Monoclinic Sn3SiSeO7 from first principles

This crystal was built from Sn3GeO8 (C222; itself made from SnO2 by substitution) by replacing Ge by Si, then replacing 12.5% of the O by Se in an ordered pattern.

Structure relaxed by r2SCAN in our DFT code. Also run on that structure: the hybrid HSE06 (our DFT code). Relaxed separately: PBEsol (our DFT code).

Computing times, on virtual CPUs of a shared AMD EPYC server
Method | k-points | One run
r2SCAN (our DFT code) | 6×6×6 | 2.8 min on 1 CPU
r2SCAN (VASP) | 6×6×6 | not given
PBEsol (our DFT code) | 6×6×6 | 2 min on 1 CPU
SCAN+rVV10 (VASP) | 6×6×6 | not given
r2SCAN (our DFT code, second run) | 6×6×6 | 96 s on 1 CPU
HSE06 (our DFT code) | 6×6×6 | 2.7 min on 6 CPUs
One run is the wall time to compute the 12-atom cell from scratch, at fixed geometry with those k-points, plus any analysis of its bands, orbitals and charges, which differs between methods.

A machine-learned potential finds that this structure, once disturbed, distorts and gains at least 95 meV per atom.

Band gap (eV): r2SCAN gives 1.18, HSE06 gives 1.90, PBEsol gives 0.57
Formation energy (eV/atom): r2SCAN gives −1.549, PBEsol gives −1.475
Volume per atom (Å³): r2SCAN gives 13.93, PBEsol gives 13.97
Harmonic-mean electron mass (m_e): r2SCAN gives 0.258, HSE06 gives 0.268, PBEsol gives 0.221
Harmonic-mean hole mass (m_e): r2SCAN gives 1.53, HSE06 gives 1.49, PBEsol gives 1.47

In r2SCAN the gap is indirect; the valence edge is mainly Se p and O p.

At 0 K, the machine-learned potential MACE-MPA-0 finds it unstable, with imaginary vibration at the zone centre (down to 96i cm⁻¹).

The crystal is monoclinic (C2). Its primitive cell in POSCAR format:
Sn3SiSeO7
1.0
2.9435 -4.7405 0.2368
2.9435 4.7405 0.2368
0.4761 0 6.0282
Se O Si Sn
1 7 1 3
Direct
0.7443 0.2557 0
0.6632 0.7177 0.7134
0.2073 0.7927 0
0.2772 0.2015 0.7132
0.3107 0.6893 0.5
0.2823 0.3368 0.2866
0.6926 0.3074 0.5
0.7985 0.7228 0.2868
0.5036 0.4964 0.5
0.4786 0.9569 0.7089
0.9988 0.0012 0
0.0431 0.5214 0.2911

Si has 6 O at 1.79 to 1.87 Å.